Relaxed structures: CdSO4

One point defect at a time was put into CdSO4: Cd vacancy; S-on-Cd antisite. The perfect cell has 24 atoms. Its lattice was held, and the atoms relaxed.

A neutral Cd vacancy in CdSO4 (Pmn21), 24-atom cell, spin-polarized, relaxed in PBEsol:
23
Lattice="0 4.7365 -4.7683 0 -4.7365 -4.7683 -6.5189 -4.7365 0" pbc="T T T"
O -3.259 -1.784 -8.64
S -3.259 -3.26 -8.414
Cd -6.505 -4.146 -8.256
O -3.259 -3.511 -6.96
O -1.158 -0.872 -6.699
O -5.308 -5.669 -6.639
O -6.47 -3.021 -6.328
O -0.049 -3.021 -6.328
S -6.489 -1.559 -6.05
S -0.03 -1.559 -6.05
Cd -3.259 -5.469 -5.817
O -6.502 -1.414 -4.571
O -0.017 -1.414 -4.571
O -3.259 -1.713 -4.354
O -4.464 0.902 -4.301
O -2.055 0.902 -4.301
O -4.44 -3.85 -4.224
O -2.078 -3.85 -4.224
S -3.259 -3.055 -3.752
Cd -0.013 0.591 -3.487
O -3.259 -2.891 -2.284
O -5.361 -5.609 -1.931
O -1.211 -0.932 -1.871

A neutral S-on-Cd antisite in CdSO4 (Pmn21), 24-atom cell, spin-polarized, relaxed in PBEsol:
24
Lattice="0 4.7365 -4.7683 0 -4.7365 -4.7683 -6.5189 -4.7365 0" pbc="T T T"
O -3.23 -1.802 -8.728
S -3.261 -3.276 -8.483
Cd -6.491 -4.003 -8.314
O -3.29 -3.488 -7.006
O -5.468 -5.637 -6.614
O -1.304 -0.763 -6.617
O -6.467 -2.99 -6.309
O -0.235 -2.99 -6.325
S -2.939 -0.86 -6.286
S -0.055 -1.594 -5.956
S -6.481 -1.53 -6.02
Cd -3.215 -5.43 -5.864
O -0.107 -1.436 -4.506
O -0.026 3.364 -4.538
O -4.469 0.883 -4.354
O -2.047 0.838 -4.308
O -4.442 -3.873 -4.192
O -2.093 -3.806 -4.144
O -3.338 -1.671 -4.049
S -3.298 -3.073 -3.608
Cd -6.509 -4.072 -3.508
O -3.332 -3.058 -2.126
O -5.314 -5.575 -1.856
O -1.158 -0.879 -1.898
